Relaxed structures: InGaP2

In InGaP2, one P atom in 12 (site 4 of 6) was replaced by C, Ge or Sn. All runs used one cell of 24 atoms, in which the atoms and the lattice relaxed.

C substituting for P (site 4 of 6) in InGaP2 (Pm), 1 in 12, relaxed in PBEsol (VASP):
24
Lattice="0 -7.8866 0 -6.8089 -3.9433 0.0114 0.0161 3.9433 -9.7411" pbc="T T T"
Ga -0.001 -3.912 -9.651
Ga -3.342 -1.972 -9.698
Ga -0.001 -0.031 -9.651
Ga -3.345 -5.915 -9.42
C -3.275 -5.915 -7.424
P -3.321 -1.972 -7.367
P -0.071 -3.967 -7.315
P -0.071 0.024 -7.315
In -4.397 -7.667 -6.672
Ga -1.398 -5.915 -6.689
In -4.397 -4.163 -6.672
Ga -1.111 -1.972 -6.601
P -1.172 -5.915 -4.28
P -1.131 -1.972 -4.234
P -4.545 -7.865 -4.146
P -4.545 -3.964 -4.146
In -5.7 -9.858 -3.194
In -2.256 -7.888 -3.182
In -2.256 -3.942 -3.182
In -5.69 -5.915 -3.112
P -2.271 -7.918 -0.669
P -2.271 -3.912 -0.669
P -5.63 -9.858 -0.633
P -5.683 -5.915 -0.6

Ge substituting for P (site 4 of 6) in InGaP2 (Pm), 1 in 12, relaxed in PBEsol (VASP):
24
Lattice="0 -7.925 0 -6.9845 -3.9625 0.022 0.031 3.9625 -9.9243" pbc="T T T"
Ga 0.002 -3.964 -9.852
Ga 0.002 0.001 -9.852
Ge -3.316 -5.944 -7.575
P -0.079 -3.962 -7.484
P -3.376 -1.981 -7.536
P -0.079 0 -7.484
Ga -1.153 -1.981 -6.688
Ga -1.095 1.981 -6.653
In -4.683 -7.913 -6.605
In -4.683 -3.975 -6.605
P -1.105 -5.944 -4.309
P -1.139 -1.981 -4.314
P -4.657 -7.944 -4.096
P -4.657 -3.944 -4.096
In -2.285 -3.976 -3.315
In -2.285 0.014 -3.315
In -5.851 -5.944 -3.195
In -5.864 -9.906 -3.14
P -2.301 -7.914 -0.774
P -2.301 -3.973 -0.774
P -5.837 -9.906 -0.619
P -5.829 -5.944 -0.634
Ga -3.469 -5.944 0.008
Ga -3.465 -1.981 -0.039

Sn substituting for P (site 4 of 6) in InGaP2 (Pm), 1 in 12, relaxed in PBEsol (VASP):
24
Lattice="0 -7.9577 0 -7.0314 -3.9788 0.0204 0.0288 3.9788 -9.9918" pbc="T T T"
Ga 0 -3.989 -9.924
Ga 0 0.011 -9.924
Sn -3.349 -5.968 -7.631
P -3.399 -1.989 -7.593
P -0.083 -3.975 -7.541
P -0.083 -0.004 -7.541
Ga -1.167 -1.989 -6.729
Ga -1.006 1.989 -6.661
In -4.769 -8.028 -6.588
In -4.769 -3.908 -6.588
P -1.086 -5.968 -4.331
P -1.145 -1.989 -4.348
P -4.693 -7.994 -4.081
P -4.693 -3.942 -4.081
In -2.292 -4.001 -3.364
In -2.292 0.022 -3.364
In -5.892 -5.968 -3.23
In -5.919 -9.947 -3.121
P -2.307 -7.933 -0.815
P -2.307 -4.003 -0.815
P -5.869 -5.968 -0.651
P -5.891 -9.947 -0.616
Ga -3.487 -1.989 -0.166
Ga -3.497 -5.968 -0.002
